Computed properties of Sb3AsO6 (P21)

Sb3AsO6 was derived from As2O3 (P21/c) by replacing 75% of the As by Sb in an ordered pattern.

Quantum ESPRESSO relaxed the cell in PBE+D3(BJ), with GBRV 1.5 ultrasoft PBE pseudopotentials, cutoffs of 40 Ry for the orbitals and 320 Ry for the density, and Gaussian smearing of 0.02 eV. That geometry also served for the hybrid B3LYP (VASP).

Computing times, on virtual CPUs of a shared server
Method | k-points | One run
PBE+D3(BJ) (Quantum ESPRESSO) | 6×2×4 | 4.9 min on 8 CPUs
rSCAN (VASP) | 6×2×4 | not given
B3LYP (VASP) | 4×1×2 | not given
One run is the wall time to compute the 20-atom cell from scratch, at fixed geometry with those k-points, plus any analysis of its bands, orbitals and charges, which differs between methods.

The B3LYP k-mesh misses a band edge, which was reached by a step of 0.13 eV along the PBE+D3(BJ) bands. In PBE+D3(BJ), the conduction edge lies off the points of symmetry and was only roughly located, which at times puts the electron mass 10% or more off.

Property | Method and value
Band gap (eV) | PBE+D3(BJ) gives 2.93, B3LYP gives 4.42
Formation energy (eV/atom) | PBE+D3(BJ) gives −1.259
Volume per atom (Å³) | PBE+D3(BJ) gives 16.60
Harmonic-mean electron mass (m_e) | PBE+D3(BJ) gives 1.075

In VASP, PBE+D3(BJ) gives a harmonic-mean electron mass of 1.231 m_e.

Its PBE+D3(BJ) energy of mixing from As2O3 and Sb2O3 in the P21/c structure is −8 meV/atom.

The crystal is monoclinic (P21). Its primitive cell in extended XYZ format, in Å:
20
Lattice="4.3865 0 -0.0056 0 13.4825 0 -3.9714 0 5.6187" pbc="T T T"
O 2.03 4.884 2.508
O 0.37 11.625 0.295
O -1.537 8.601 3.007
O -0.034 1.86 5.416
O 1.678 1.238 1.014
O 0.723 7.979 1.79
O -1.413 12.169 4.615
O -0.158 5.428 3.808
O -0.113 2.807 2.5
O 2.513 9.548 0.304
O 0.596 10.625 3.028
O -2.167 3.884 5.395
Sb -2.002 2.008 4.754
Sb 0.432 8.749 3.668
Sb 2.365 11.472 0.909
Sb 0.036 4.731 1.895
Sb -2.151 5.593 4.375
Sb 0.58 12.335 4.048
As 2.485 8.016 1.288
As -0.085 1.275 1.516